Relaxed structures: CdIn2O4

In CdIn2O4, one In atom in 8 was replaced by Ag or Hf. All runs used one cell of 28 atoms, in which the atoms and the lattice relaxed.

CdIn2O4 (I41/amd), relaxed in r2SCAN (VASP):
{"group": "I4_1/amd", "origin": 2, "cell": {"a": 6.524, "c": 9.222}, "sites": [["Cd", "4b", 0, 0.25, 0.375], ["In", "8c", 0, 0, 0], ["O", "16h", 0, 0.0266, 0.7632]]}

Ag substituting for In in CdIn2O4 (I41/amd), 1 in 8, spin-polarized, relaxed in r2SCAN (VASP):
{"group": "P2/m", "cell": {"a": 6.517, "b": 6.526, "c": 9.214, "beta": 90.13}, "sites": [["Ag", "1a", 0, 0, 0], ["Cd", "2m", 0.2515, 0, 0.6255], ["Cd", "2n", 0.2487, 0.5, 0.874], ["In", "1d", 0.5, 0, 0], ["In", "1f", 0, 0.5, 0.5], ["In", "1h", 0.5, 0.5, 0.5], ["In", "4o", 0.2488, 0.2498, 0.2494], ["O", "2m", 0.0269, 0, 0.2387], ["O", "2m", 0.4724, 0, 0.2369], ["O", "2n", 0.0265, 0.5, 0.2636], ["O", "2n", 0.473, 0.5, 0.2627], ["O", "4o", 0.25, 0.2764, 0.4868], ["O", "4o", 0.2526, 0.2251, 0.0135]]}

Ag substituting for In in CdIn2O4 (I41/amd), 1 in 8, spin-polarized, relaxed in PBEsol (VASP):
{"group": "P2/m", "cell": {"a": 6.502, "b": 6.513, "c": 9.194, "beta": 90.17}, "sites": [["Ag", "1a", 0, 0, 0], ["Cd", "2m", 0.2513, 0, 0.6256], ["Cd", "2n", 0.249, 0.5, 0.8746], ["In", "1d", 0.5, 0, 0], ["In", "1f", 0, 0.5, 0.5], ["In", "1h", 0.5, 0.5, 0.5], ["In", "4o", 0.2485, 0.2497, 0.2493], ["O", "2m", 0.0257, 0, 0.2379], ["O", "2m", 0.4729, 0, 0.2373], ["O", "2n", 0.0255, 0.5, 0.2633], ["O", "2n", 0.4735, 0.5, 0.2622], ["O", "4o", 0.25, 0.2756, 0.487], ["O", "4o", 0.2516, 0.2249, 0.0131]]}

Hf substituting for In in CdIn2O4 (I41/amd), 1 in 8, relaxed in r2SCAN (VASP):
{"group": "P2/m", "cell": {"a": 6.539, "b": 6.542, "c": 9.26, "beta": 90.06}, "sites": [["Cd", "2m", 0.2539, 0, 0.625], ["Cd", "2n", 0.2486, 0.5, 0.8728], ["Hf", "1a", 0, 0, 0], ["In", "1d", 0.5, 0, 0], ["In", "1f", 0, 0.5, 0.5], ["In", "1h", 0.5, 0.5, 0.5], ["In", "4o", 0.2496, 0.251, 0.2514], ["O", "2m", 0.0191, 0, 0.2257], ["O", "2m", 0.4685, 0, 0.2319], ["O", "2n", 0.0288, 0.5, 0.2622], ["O", "2n", 0.4725, 0.5, 0.2601], ["O", "4o", 0.2371, 0.2168, 0.0095], ["O", "4o", 0.2498, 0.276, 0.4865]]}

Hf substituting for In in CdIn2O4 (I41/amd), 1 in 8, relaxed in PBEsol (VASP):
{"group": "P2/m", "cell": {"a": 6.524, "b": 6.529, "c": 9.241, "beta": 90.09}, "sites": [["Cd", "2m", 0.2538, 0, 0.625], ["Cd", "2n", 0.249, 0.5, 0.8729], ["Hf", "1a", 0, 0, 0], ["In", "1d", 0.5, 0, 0], ["In", "1f", 0, 0.5, 0.5], ["In", "1h", 0.5, 0.5, 0.5], ["In", "4o", 0.2493, 0.251, 0.2513], ["O", "2m", 0.0179, 0, 0.2261], ["O", "2m", 0.4691, 0, 0.2322], ["O", "2n", 0.028, 0.5, 0.2619], ["O", "2n", 0.4731, 0.5, 0.2599], ["O", "4o", 0.2369, 0.2176, 0.009], ["O", "4o", 0.2498, 0.2752, 0.4868]]}
